Relaxed structures from a DFT study of Hf on Zn's site in ZnInGaO4 (R3m); ordered model

They can include metastable forms, forms that only their symmetry keeps from distorting, and reference structures, such as a clean host or a free molecule. Many lattices were held, and may come from another functional.

A supercell with the defect (9 Ga, 1 Hf, 9 In, 36 O and 8 Zn atoms, charge +2), relaxed in r2SCAN:
63
Lattice="-4.9757 -8.6182 0 -9.9514 0 0 3.3171 -3.8303 -8.603" pbc="T T T"
Hf -6.642 -3.834 -8.565
O -8.296 -10.532 -8.06
O -1.655 -10.532 -8.102
O -4.973 -4.782 -8.104
O 1.649 -4.791 -8.093
O -4.976 -10.536 -8.048
O -6.639 -7.656 -8.048
O -3.304 -7.652 -8.041
O -0.005 -7.651 -8.039
O -1.654 -4.793 -8.039
O -6.639 -3.833 -6.262
Ga -8.302 -10.538 -6.09
Ga -4.977 -10.536 -6.078
O -9.971 -9.581 -6.136
O -6.639 -9.579 -6.083
O -3.299 -9.585 -6.118
Ga -9.956 -7.658 -6.065
Ga -6.637 -7.66 -6.078
Ga -3.311 -7.657 -6.072
O -8.294 -6.686 -6.108
O -4.974 -6.682 -6.119
O -1.661 -6.704 -6.075
Ga -1.659 -4.793 -6.064
O -3.331 -3.844 -6.136
O 0.014 -3.84 -6.108
Ga -11.604 -10.503 -6.003
Ga -8.324 -4.805 -5.986
Ga -4.947 -4.797 -6.002
O -9.941 -7.672 -4.122
O -6.619 -7.654 -4.124
O -3.343 -7.675 -4.121
O -8.258 -4.767 -4.089
O -5.01 -4.751 -4.11
O -1.664 -4.772 -4.122
O -6.62 -1.963 -4.11
O -3.349 -1.933 -4.147
O 0.012 -1.904 -4.124
In -13.244 -9.59 -3.094
In -6.664 -9.592 -3.138
In -11.606 -6.7 -3.066
In -4.977 -6.674 -3.093
In -9.944 -9.577 -3.035
In -8.292 -6.707 -3.035
In -9.955 -3.826 -3.035
In -6.632 -3.828 -2.951
In -3.315 -3.822 -3.035
O -11.622 -8.621 -2
O -8.264 -8.627 -1.994
O -6.619 -5.77 -1.969
O -3.327 -5.754 -2
O -9.949 -5.743 -1.991
O -4.961 -2.863 -1.967
O -8.307 -2.846 -1.969
O -1.652 -2.842 -1.994
O -4.979 -8.619 -1.942
Zn -11.532 -8.594 -0.039
Zn -8.362 -8.597 -0.037
Zn -9.952 -5.744 -0.021
Zn -6.69 -5.695 -0.013
Zn -3.26 -5.686 -0.039
Zn -8.278 -2.943 -0.013
Zn -4.966 -2.864 -0.004
Zn -1.677 -2.94 -0.037

A supercell with the defect (25 Ga, 1 Hf, 25 In, 100 O and 24 Zn atoms, charge +2), relaxed in r2SCAN:
175
Lattice="-8.2929 -4.7879 8.603 0 9.5758 8.603 -8.2929 4.7879 -8.603" pbc="T T T"
Hf -8.293 4.788 -8.564
O -8.293 4.788 -6.258
Ga -9.985 3.811 -5.987
Ga -6.601 3.811 -5.987
Ga -8.293 6.741 -5.987
O -9.917 3.85 -4.092
O -6.669 3.85 -4.092
O -8.293 6.663 -4.092
In -13.263 1.919 -3.06
In -3.323 1.919 -3.06
In -8.293 10.526 -3.06
In -9.948 1.909 -3.016
In -6.638 1.909 -3.016
In -11.613 4.794 -3.016
In -4.972 4.794 -3.016
In -9.959 7.66 -3.016
In -6.627 7.66 -3.016
In -8.293 4.788 -2.932
O -11.612 2.872 -1.98
O -8.293 2.858 -1.953
O -4.974 2.872 -1.98
O -9.965 5.753 -1.953
O -6.621 5.753 -1.953
O -8.293 8.62 -1.98
Zn -11.6 2.878 -0.002
Zn -8.293 2.864 0.026
Zn -4.985 2.878 -0.002
Zn -9.959 5.75 0.026
Zn -6.627 5.75 0.026
Zn -8.293 8.607 -0.002
O -13.282 1.907 0.548
O -3.303 1.907 0.548
O -8.293 10.549 0.548
O -9.96 1.904 0.555
O -6.626 1.904 0.555
O -11.624 4.786 0.555
O -8.293 4.788 0.551
O -4.962 4.786 0.555
O -9.957 7.674 0.555
O -6.629 7.674 0.555
Ga -11.6 -0.967 2.532
Ga -8.293 -0.954 2.516
Ga -4.986 -0.967 2.532
O -13.283 -0.016 2.473
O -9.955 -0.003 2.51
O -6.631 -0.003 2.51
O -3.303 -0.016 2.473
Ga -13.274 1.912 2.531
Ga -9.955 1.913 2.526
Ga -6.63 1.913 2.526
Ga -3.311 1.912 2.531
O -14.949 2.868 2.473
O -11.623 2.865 2.501
O -8.293 2.868 2.496
O -4.962 2.865 2.501
O -1.637 2.868 2.473
Ga -14.931 4.801 2.532
Ga -11.614 4.786 2.526
Ga -8.293 4.788 2.525
Ga -4.972 4.786 2.526
Ga -1.655 4.801 2.532
O -13.273 5.744 2.51
O -9.955 5.748 2.496
O -6.63 5.748 2.496
O -3.312 5.744 2.51
Ga -13.265 7.659 2.516
Ga -9.951 7.665 2.526
Ga -6.634 7.665 2.526
Ga -3.32 7.659 2.516
O -11.611 8.623 2.51
O -8.293 8.634 2.501
O -4.974 8.623 2.51
Ga -11.623 10.53 2.532
Ga -8.293 10.54 2.531
Ga -4.962 10.53 2.532
O -9.958 11.512 2.473
O -6.627 11.512 2.473
O -11.625 -0.949 4.482
O -8.293 -0.927 4.47
O -4.96 -0.949 4.482
O -13.288 1.904 4.476
O -9.956 1.92 4.474
O -6.63 1.92 4.474
O -3.298 1.904 4.476
O -14.927 4.77 4.482
O -11.608 4.782 4.474
O -8.293 4.788 4.47
O -4.978 4.782 4.474
O -1.658 4.77 4.482
O -13.242 7.645 4.47
O -3.344 7.645 4.47
O -9.945 7.662 4.474
O -6.641 7.662 4.474
O -11.595 10.542 4.482
O -4.991 10.542 4.482
O -8.293 10.555 4.476
In -8.293 -2.833 5.483
In -9.954 0.014 5.546
In -6.631 0.014 5.546
In -11.608 2.874 5.547
In -8.293 2.877 5.545
In -4.977 2.874 5.547
In -13.258 5.736 5.546
In -9.948 5.743 5.545
In -6.638 5.743 5.545
In -3.328 5.736 5.546
In -14.892 8.598 5.483
In -11.596 8.613 5.546
In -8.293 8.616 5.547
In -4.99 8.613 5.546
In -1.693 8.598 5.483
O -9.942 -1.922 6.605
O -6.644 -1.922 6.605
O -11.605 0.963 6.62
O -8.293 0.961 6.61
O -4.981 0.963 6.62
O -13.261 3.832 6.62
O -9.95 3.831 6.609
O -6.635 3.831 6.609
O -3.325 3.832 6.62
O -14.928 6.715 6.605
O -11.607 6.702 6.61
O -8.293 6.702 6.609
O -4.978 6.702 6.61
O -1.658 6.715 6.605
O -13.279 9.571 6.605
O -9.949 9.569 6.62
O -6.637 9.569 6.62
O -3.306 9.571 6.605
Zn -10.017 -1.837 8.562
Zn -6.569 -1.837 8.562
Zn -11.612 0.974 8.593
Zn -8.293 0.984 8.575
Zn -4.973 0.975 8.593
Zn -13.255 3.82 8.593
Zn -9.945 3.834 8.573
Zn -6.64 3.834 8.573
Zn -3.331 3.82 8.593
Zn -14.892 6.608 8.562
Zn -1.693 6.608 8.562
Zn -11.587 6.69 8.575
Zn -8.293 6.696 8.573
Zn -4.999 6.69 8.575
Zn -13.169 9.593 8.562
Zn -9.936 9.569 8.593
Zn -6.65 9.569 8.593
Zn -3.417 9.593 8.562
O -8.293 -2.868 9.099
O -14.922 8.616 9.099
O -1.663 8.616 9.099
O -9.942 0.023 9.162
O -6.644 0.023 9.162
O -11.597 2.88 9.159
O -8.293 2.885 9.163
O -4.989 2.88 9.159
O -13.244 5.742 9.162
O -9.941 5.739 9.163
O -6.645 5.739 9.163
O -3.342 5.742 9.162
O -11.595 8.599 9.162
O -8.293 8.603 9.159
O -4.991 8.599 9.162
O -8.293 0.97 11.136
Ga -8.293 2.881 11.123
O -9.953 3.829 11.149
O -6.633 3.829 11.149
Ga -9.944 5.742 11.123
Ga -6.641 5.742 11.123
O -11.599 6.697 11.136
O -8.293 6.705 11.149
O -4.986 6.697 11.136
O -8.293 2.887 13.098
O -9.939 5.738 13.098
O -6.647 5.738 13.098
O -8.293 4.788 15.269

A supercell with the defect (9 Ga, 1 Hf, 9 In, 36 O and 8 Zn atoms, charge +2), relaxed in HSE06:
63
Lattice="-4.9688 -8.6062 0 -9.9376 0 0 3.3125 -3.825 -8.6122" pbc="T T T"
Hf -6.633 -3.83 -8.574
O -8.285 -10.52 -8.064
O -4.968 -10.523 -8.051
O -1.652 -10.523 -8.114
O -6.63 -7.645 -8.051
O -4.97 -4.774 -8.114
O 1.65 -4.784 -8.106
O -3.301 -7.643 -8.044
O -0.004 -7.643 -8.042
O -1.652 -4.786 -8.043
O -6.631 -3.83 -6.271
Ga -8.291 -10.525 -6.097
Ga -4.969 -10.522 -6.083
O -9.96 -9.57 -6.136
O -6.63 -9.566 -6.087
O -3.292 -9.573 -6.121
Ga -9.943 -7.648 -6.071
Ga -6.628 -7.65 -6.083
Ga -3.306 -7.647 -6.078
O -8.282 -6.675 -6.109
O -4.967 -6.672 -6.122
O -1.66 -6.696 -6.079
Ga -1.657 -4.788 -6.071
O -3.33 -3.841 -6.135
O 0.016 -3.837 -6.109
Ga -11.589 -10.488 -6.004
Ga -8.314 -4.801 -5.981
Ga -4.939 -4.793 -6.004
O -3.342 -1.93 -4.153
O -9.927 -7.661 -4.128
O -3.34 -7.666 -4.124
O -6.608 -7.646 -4.127
O -8.246 -4.761 -4.092
O -1.661 -4.767 -4.128
O -5.004 -4.747 -4.116
O -6.613 -1.961 -4.116
O 0.012 -1.9 -4.126
In -13.226 -9.578 -3.1
In -6.654 -9.58 -3.145
In -11.589 -6.691 -3.079
In -4.97 -6.666 -3.1
In -9.929 -9.564 -3.05
In -8.28 -6.7 -3.045
In -9.942 -3.822 -3.045
In -6.622 -3.824 -2.963
In -3.31 -3.817 -3.05
O -11.603 -8.609 -2.019
O -8.255 -8.615 -2.012
O -6.611 -5.761 -1.986
O -9.935 -5.736 -2.007
O -3.32 -5.744 -2.019
O -4.954 -2.86 -1.985
O -8.294 -2.845 -1.986
O -1.651 -2.842 -2.012
O -4.971 -8.608 -1.943
Zn -11.518 -8.584 -0.05
Zn -8.35 -8.587 -0.047
Zn -9.938 -5.737 -0.028
Zn -6.679 -5.69 -0.022
Zn -3.256 -5.681 -0.05
Zn -8.267 -2.938 -0.022
Zn -4.96 -2.862 -0.013
Zn -1.676 -2.936 -0.047

A supercell with the defect (9 Ga, 1 Hf, 9 In, 36 O and 8 Zn atoms, charge +2), relaxed in PBEsol:
63
Lattice="-4.9748 -8.6167 0 -9.9497 0 0 3.3166 -3.8296 -8.5971" pbc="T T T"
Hf -6.643 -3.835 -8.564
O -8.292 -10.53 -8.059
O -1.654 -10.53 -8.104
O -4.971 -4.782 -8.104
O 1.645 -4.793 -8.093
O -4.977 -10.534 -8.047
O -6.638 -7.658 -8.047
O -3.303 -7.651 -8.04
O -0.004 -7.651 -8.039
O -1.654 -4.792 -8.04
O -6.64 -3.835 -6.266
Ga -8.301 -10.538 -6.089
Ga -4.975 -10.535 -6.076
O -9.97 -9.581 -6.139
O -6.638 -9.578 -6.078
O -3.297 -9.585 -6.122
Ga -9.955 -7.658 -6.063
Ga -6.636 -7.659 -6.076
Ga -3.309 -7.656 -6.071
O -8.293 -6.685 -6.11
O -4.973 -6.681 -6.122
O -1.66 -6.704 -6.076
Ga -1.659 -4.793 -6.063
O -3.332 -3.846 -6.139
O 0.014 -3.841 -6.11
Ga -11.602 -10.503 -6.002
Ga -8.323 -4.806 -5.977
Ga -4.946 -4.798 -6.001
O -9.939 -7.672 -4.12
O -6.618 -7.653 -4.122
O -3.342 -7.674 -4.119
O -8.257 -4.767 -4.083
O -5.01 -4.75 -4.108
O -1.663 -4.772 -4.12
O -6.619 -1.964 -4.108
O -3.35 -1.934 -4.146
O 0.013 -1.906 -4.121
In -13.242 -9.59 -3.092
In -6.662 -9.591 -3.14
In -11.604 -6.7 -3.067
In -4.976 -6.673 -3.092
In -9.942 -9.576 -3.034
In -8.29 -6.708 -3.032
In -9.954 -3.826 -3.032
In -3.314 -3.823 -3.034
In -6.631 -3.829 -2.949
O -11.62 -8.62 -2.002
O -8.262 -8.627 -1.996
O -6.617 -5.77 -1.969
O -3.325 -5.754 -2.001
O -9.948 -5.744 -1.992
O -4.96 -2.864 -1.968
O -8.306 -2.846 -1.969
O -1.652 -2.842 -1.996
O -4.979 -8.619 -1.948
Zn -11.533 -8.592 -0.042
Zn -8.359 -8.596 -0.039
Zn -9.95 -5.743 -0.025
Zn -6.688 -5.697 -0.014
Zn -3.26 -5.689 -0.041
Zn -8.279 -2.942 -0.014
Zn -4.965 -2.864 -0.007
Zn -1.676 -2.939 -0.039
